Monoclinic Ba8PdPtP2 from first principles

This crystal was derived from Ba4PtP (P2/m) by replacing 50% of the Pt by Pd in an ordered pattern.

How was it computed?
r2SCAN: meta-GGA DFT, gave the structure
HSE06: hybrid DFT, relaxed for itself
PBEsol: plane-wave DFT, relaxed for itself

Computing times, on virtual CPUs of a shared AMD EPYC server
Method | k-points | One run
r2SCAN | 4×4×4 | 91 s on 2 CPUs
PBEsol | 4×4×4 | 1.7 min on 1 CPU
r2SCAN+SOC | 4×4×4 | 2 min on 4 CPUs
HSE06 | 4×4×4 | 3.5 min on 8 CPUs
One run is the wall time to compute the 12-atom cell from scratch, at fixed geometry with those k-points, plus any analysis of its bands, orbitals and charges, which differs between methods.

The formation energy's elemental references include orthorhombic P. HSE06 tends to make a metal's bands too wide and its moments too large, so a GGA is often nearer to measurement. The density of states is a broadened average over interpolated bands, and can be 20% or more from the value at the Fermi level itself.

Where are the atoms?
data_Ba8PdPtP2
_symmetry_space_group_name_H-M 'C2/m'
_symmetry_Int_Tables_number 12
_cell_length_a 15.796
_cell_length_b 9.261
_cell_length_c 11.246
_cell_angle_alpha 90
_cell_angle_beta 134.3
_cell_angle_gamma 90
loop_
_atom_site_label
_atom_site_fract_x
_atom_site_fract_y
_atom_site_fract_z
P1 0.25 0.25 0.5
Ba1 0.2308 0 0.6742
Ba2 0.2725 0 0.3303
Ba3 0.4782 0.2476 0.1739
Pd1 0 0 0
Pt1 0 0.5 0

What is known of its stability?
At 0 K, r2SCAN finds no imaginary vibration at the zone centre, though the machine-learned potential SevenNet-0 finds almost no stiffness against one strain.

What does the calculation predict?
Formation energy (eV/atom): r2SCAN gives −0.778, HSE06 gives −0.762, PBEsol gives −0.636
Volume per atom (Å³): r2SCAN gives 49.06, HSE06 gives 49.19, PBEsol gives 45.83
Bulk modulus (GPa): HSE06 gives 14, PBEsol gives 14
Density of states within 0.4 eV of E_F (states/eV per atom): r2SCAN gives 0.67, HSE06 gives 0.57, PBEsol gives 0.76
Shear modulus (GPa): HSE06 gives 5, PBEsol gives 5

It has no band gap in r2SCAN. It has none in HSE06 either.